Relaxed structures: BaNi2As2

Films of BaNi2As2 with (001) faces were cut to different thicknesses. Each has the bulk's composition, and bare surfaces. Indices refer to the conventional cell of the ordered crystal (C2/m). The in-plane lattice was held at the bulk's, and all atoms relaxed.

BaNi2As2 (C2/m), relaxed in PBEsol (GPAW):
{"group": "C2/m", "cell": {"a": 12.034, "b": 4.119, "c": 4.155, "beta": 109.43}, "sites": [["As", "4i", 0.1551, 0.5, 0.6261], ["Ba", "2a", 0, 0, 0], ["Ni", "4i", 0.2482, 0, 0.7882]]}

The (001) surface of BaNi2As2 (C2/m), 3.9 Å film, relaxed in PBEsol (GPAW):
5
Lattice="4.1193 0 0 -2.0597 6.0182 0 0 0 15.9174" pbc="T T F"
As 2.06 0.935 6.54
Ni 0 1.625 7.222
Ba 2.06 4.64 7.959
Ni 2.06 1.636 8.696
As 0 2.326 9.377

The (001) surface of BaNi2As2 (C2/m), 7.8 Å film, relaxed in PBEsol (GPAW):
10
Lattice="4.1193 0 0 -2.0597 6.0182 0 0 0 19.8264" pbc="T T F"
As 2.06 1.418 6.6
Ni 0 2.024 7.391
Ba 2.06 4.822 7.623
Ni 2.06 1.58 8.903
As 0 2.33 9.657
As 0 5.571 10.17
Ni 0 0.302 10.923
Ba 2.06 3.079 12.204
Ni 0 5.876 12.435
As 0 0.464 13.226

The (001) surface of BaNi2As2 (C2/m), 11.7 Å film, relaxed in PBEsol (GPAW):
15
Lattice="4.1193 0 0 -2.0597 6.0182 0 0 0 23.7353" pbc="T T F"
As 2.06 1.278 6.531
Ni 0 1.882 7.285
Ba 2.06 4.737 7.734
Ni 2.06 1.445 8.839
As 0 2.314 9.502
As 0 5.646 10.368
Ni 0 0.517 11.057
Ba 2.06 3.261 11.868
Ni 0 6.005 12.678
As 0 0.875 13.367
As 0 4.207 14.233
Ni 2.06 5.077 14.897
Ba 2.06 1.785 16.001
Ni 0 4.64 16.45
As 2.06 5.244 17.205
